Relaxed structures: InSbSe2

Films of InSbSe2 with (11-20) faces were cut to different thicknesses. Each has the bulk's composition, and bare surfaces. Indices refer to the conventional cell of the ordered crystal (R-3m). The in-plane lattice was held at the bulk's, and all atoms relaxed.

The (11-20) surface of InSbSe2 (R-3m), 6.2 Å film, relaxed in r2SCAN:
12
Lattice="7.5222 0.0318 0 -2.3761 6.8789 0 0 0 17.1615" pbc="T T F"
In -1.188 3.439 6.327
Sb 3.761 0.016 6.454
Se 1.322 1.562 6.716
Se 3.824 5.348 6.716
In 0 0 8.581
Se 4.778 1.524 8.581
Sb 2.573 3.455 8.581
Se 0.368 5.387 8.581
Se 1.322 1.562 10.446
Se 3.824 5.348 10.446
Sb 3.761 0.016 10.708
In -1.188 3.439 10.835

The (11-20) surface of InSbSe2 (R-3m), 6.2 Å film, relaxed in PBEsol:
12
Lattice="7.3595 -0.0002 0 -2.3537 6.814 0 0 0 17.1615" pbc="T T F"
In -1.177 3.407 6.421
Sb 3.68 0 6.497
Se 1.292 1.559 6.715
Se 3.714 5.255 6.715
In 0 0 8.581
Se 4.752 1.545 8.581
Sb 2.503 3.407 8.581
Se 0.254 5.269 8.581
Se 1.292 1.559 10.447
Se 3.714 5.255 10.447
Sb 3.68 0 10.665
In -1.177 3.407 10.741

The (11-20) surface of InSbSe2 (R-3m), 10.4 Å film, relaxed in r2SCAN:
20
Lattice="7.5222 0.0318 0 -2.3761 6.8789 0 0 0 21.3229" pbc="T T F"
In -1.188 3.439 6.392
Sb 3.761 0.016 6.664
Se 1.464 1.718 6.687
Se 3.682 5.192 6.687
Se 4.969 1.692 8.505
Sb 2.573 3.455 8.459
Se 0.178 5.218 8.505
In 0 0 8.565
Sb 3.761 0.016 10.661
Se 1.352 1.619 10.661
In -1.188 3.439 10.661
Se 3.794 5.291 10.661
In 0 0 12.758
Se 4.969 1.692 12.818
Se 0.178 5.218 12.818
Sb 2.573 3.455 12.864
Se 1.464 1.718 14.636
Se 3.682 5.192 14.636
Sb 3.761 0.016 14.659
In -1.188 3.439 14.931

The (11-20) surface of InSbSe2 (R-3m), 10.4 Å film, relaxed in PBEsol:
20
Lattice="7.3595 -0.0002 0 -2.3537 6.814 0 0 0 21.3229" pbc="T T F"
In -1.177 3.407 6.466
Sb 3.68 0 6.703
Se 1.396 1.68 6.712
Se 3.61 5.133 6.712
Sb 2.503 3.407 8.524
In 0 0 8.561
Se 4.872 1.673 8.569
Se 0.134 5.141 8.569
Sb 3.68 0 10.661
Se 1.295 1.627 10.661
In -1.177 3.407 10.661
Se 3.711 5.186 10.661
In 0 0 12.762
Se 4.872 1.673 12.754
Sb 2.503 3.407 12.799
Se 0.134 5.141 12.754
Sb 3.68 0 14.62
Se 1.396 1.68 14.611
Se 3.61 5.133 14.611
In -1.177 3.407 14.857

The (11-20) surface of InSbSe2 (R-3m), 14.6 Å film, relaxed in r2SCAN:
28
Lattice="7.5222 0.0318 0 -2.3761 6.8789 0 0 0 25.4844" pbc="T T F"
In -1.188 3.439 6.254
Sb 3.761 0.016 6.619
Se 1.47 1.75 6.572
Se 3.676 5.161 6.572
Sb 2.573 3.455 8.327
Se 4.928 1.684 8.382
Se 0.218 5.227 8.382
In 0 0 8.522
In -1.188 3.439 10.611
Sb 3.761 0.016 10.722
Se 1.404 1.725 10.717
Se 3.742 5.185 10.717
In 0 0 12.742
Se 4.927 1.678 12.742
Sb 2.573 3.455 12.742
Se 0.219 5.232 12.742
Sb 3.761 0.016 14.762
Se 1.404 1.725 14.768
Se 3.742 5.185 14.768
In -1.188 3.439 14.874
In 0 0 16.962
Se 4.928 1.684 17.103
Se 0.218 5.227 17.103
Sb 2.573 3.455 17.157
Sb 3.761 0.016 18.865
Se 1.47 1.75 18.913
Se 3.676 5.161 18.913
In -1.188 3.439 19.23

The (11-20) surface of InSbSe2 (R-3m), 14.6 Å film, relaxed in PBEsol:
28
Lattice="7.3595 -0.0002 0 -2.3537 6.814 0 0 0 25.4844" pbc="T T F"
In -1.177 3.407 6.413
Sb 3.68 0 6.745
Se 1.402 1.683 6.696
Se 3.603 5.13 6.696
Se 4.877 1.684 8.549
Sb 2.503 3.407 8.489
Se 0.129 5.13 8.549
In 0 0 8.557
Se 1.331 1.695 10.705
In -1.177 3.407 10.658
Se 3.674 5.119 10.705
Sb 3.68 0 10.751
In 0 0 12.742
Se 4.847 1.672 12.742
Sb 2.503 3.407 12.742
Se 0.159 5.141 12.742
Sb 3.68 0 14.734
Se 1.331 1.695 14.779
In -1.177 3.407 14.826
Se 3.674 5.119 14.779
In 0 0 16.927
Se 4.877 1.684 16.936
Se 0.129 5.13 16.936
Sb 2.503 3.407 16.996
Sb 3.68 0 18.74
Se 1.402 1.683 18.788
Se 3.603 5.13 18.788
In -1.177 3.407 19.072

The (11-20) surface of InSbSe2 (R-3m), 18.7 Å film, relaxed in r2SCAN:
36
Lattice="7.5222 0.0318 0 -2.3761 6.8789 0 0 0 29.6458" pbc="T T F"
In -1.188 3.439 6.159
Se 1.456 1.749 6.507
Se 3.69 5.161 6.507
Sb 3.761 0.016 6.57
Sb 2.573 3.455 8.224
Se 4.928 1.698 8.279
Se 0.218 5.213 8.279
In 0 0 8.477
In -1.188 3.439 10.563
Sb 3.761 0.016 10.738
Se 1.416 1.748 10.723
Se 3.73 5.162 10.723
Sb 2.573 3.455 12.641
In 0 0 12.735
Se 4.92 1.681 12.66
Se 0.226 5.23 12.66
Sb 3.761 0.016 14.823
Se 1.414 1.729 14.823
In -1.188 3.439 14.823
Se 3.732 5.181 14.823
In 0 0 16.911
Se 4.92 1.681 16.986
Sb 2.573 3.455 17.005
Se 0.226 5.23 16.986
Sb 3.761 0.016 18.908
Se 1.416 1.748 18.922
Se 3.73 5.162 18.922
In -1.188 3.439 19.083
In 0 0 21.168
Se 4.928 1.698 21.367
Sb 2.573 3.455 21.422
Se 0.218 5.213 21.367
Sb 3.761 0.016 23.076
Se 1.456 1.749 23.139
Se 3.69 5.161 23.139
In -1.188 3.439 23.487

The (11-20) surface of InSbSe2 (R-3m), 18.7 Å film, relaxed in PBEsol:
36
Lattice="7.3595 -0.0002 0 -2.3537 6.814 0 0 0 29.6458" pbc="T T F"
In -1.177 3.407 6.408
Se 1.387 1.695 6.673
Se 3.619 5.119 6.673
Sb 3.68 0 6.754
Sb 2.503 3.407 8.44
Se 4.867 1.68 8.521
Se 0.138 5.133 8.521
In 0 0 8.557
Se 1.348 1.7 10.739
In -1.177 3.407 10.663
Se 3.657 5.113 10.739
Sb 3.68 0 10.775
Se 4.849 1.674 12.728
Sb 2.503 3.407 12.709
Se 0.157 5.139 12.728
In 0 0 12.75
Sb 3.68 0 14.823
Se 1.339 1.709 14.823
In -1.177 3.407 14.823
Se 3.667 5.104 14.823
In 0 0 16.896
Se 4.849 1.674 16.918
Sb 2.503 3.407 16.937
Se 0.157 5.139 16.918
Sb 3.68 0 18.871
Se 1.348 1.7 18.907
Se 3.657 5.113 18.907
In -1.177 3.407 18.983
In 0 0 21.088
Se 4.867 1.68 21.125
Se 0.138 5.133 21.125
Sb 2.503 3.407 21.206
Sb 3.68 0 22.892
Se 1.387 1.695 22.972
Se 3.619 5.119 22.972
In -1.177 3.407 23.238
